Relaxed structures: LaAlO3

A uniaxial stress strained LaAlO3 along [111]. Positive strain is tensile. The atoms and the rest of the lattice relaxed, so that the only stress is the imposed one.

LaAlO3 (Pm-3m), -3% uniaxial strain along [111], relaxed in PBEsol (VASP):
{"group": "R-3m", "cell": {"a": 5.366, "c": 6.336}, "sites": [["Al", "3a", 0, 0, 0], ["La", "3b", 0, 0, 0.5], ["O", "9d", 0, 0.5, 0.5]]}

LaAlO3 (Pm-3m), -3% uniaxial strain along [111], relaxed in LDA (Quantum ESPRESSO):
{"group": "R-3m", "cell": {"a": 5.329, "c": 6.291}, "sites": [["Al", "3a", 0, 0, 0], ["La", "3b", 0, 0, 0.5], ["O", "9d", 0, 0.5, 0.5]]}

LaAlO3 (Pm-3m), -1.5% uniaxial strain along [111], relaxed in PBEsol (VASP):
{"group": "R-3m", "cell": {"a": 5.349, "c": 6.434}, "sites": [["Al", "3a", 0, 0, 0], ["La", "3b", 0, 0, 0.5], ["O", "9d", 0, 0.5, 0.5]]}

LaAlO3 (Pm-3m), -1.5% uniaxial strain along [111], relaxed in LDA (Quantum ESPRESSO):
{"group": "R-3m", "cell": {"a": 5.312, "c": 6.388}, "sites": [["Al", "3a", 0, 0, 0], ["La", "3b", 0, 0, 0.5], ["O", "9d", 0, 0.5, 0.5]]}

LaAlO3 (Pm-3m), +1.5% uniaxial strain along [111], relaxed in PBEsol (VASP):
{"group": "R-3m", "cell": {"a": 5.318, "c": 6.63}, "sites": [["Al", "3a", 0, 0, 0], ["La", "3b", 0, 0, 0.5], ["O", "9d", 0, 0.5, 0.5]]}

LaAlO3 (Pm-3m), +1.5% uniaxial strain along [111], relaxed in LDA (Quantum ESPRESSO):
{"group": "R-3m", "cell": {"a": 5.28, "c": 6.583}, "sites": [["Al", "3a", 0, 0, 0], ["La", "3b", 0, 0, 0.5], ["O", "9d", 0, 0.5, 0.5]]}

LaAlO3 (Pm-3m), +3% uniaxial strain along [111], relaxed in PBEsol (VASP):
{"group": "R-3m", "cell": {"a": 5.304, "c": 6.728}, "sites": [["Al", "3a", 0, 0, 0], ["La", "3b", 0, 0, 0.5], ["O", "9d", 0, 0.5, 0.5]]}

LaAlO3 (Pm-3m), +3% uniaxial strain along [111], relaxed in LDA (Quantum ESPRESSO):
{"group": "R-3m", "cell": {"a": 5.265, "c": 6.68}, "sites": [["Al", "3a", 0, 0, 0], ["La", "3b", 0, 0, 0.5], ["O", "9d", 0, 0.5, 0.5]]}

LaAlO3 (Pm-3m), +3% uniaxial strain along [111], other dimensions held, relaxed in PBEsol (VASP):
{"group": "R-3m", "cell": {"a": 5.333, "c": 6.728}, "sites": [["Al", "3a", 0, 0, 0], ["La", "3b", 0, 0, 0.5], ["O", "9d", 0, 0.5, 0.5]]}

LaAlO3 (Pm-3m), +3% uniaxial strain along [111], other dimensions held, relaxed in LDA (Quantum ESPRESSO):
{"group": "R-3m", "cell": {"a": 5.295, "c": 6.68}, "sites": [["Al", "3a", 0, 0, 0], ["La", "3b", 0, 0, 0.5], ["O", "9d", 0, 0.5, 0.5]]}
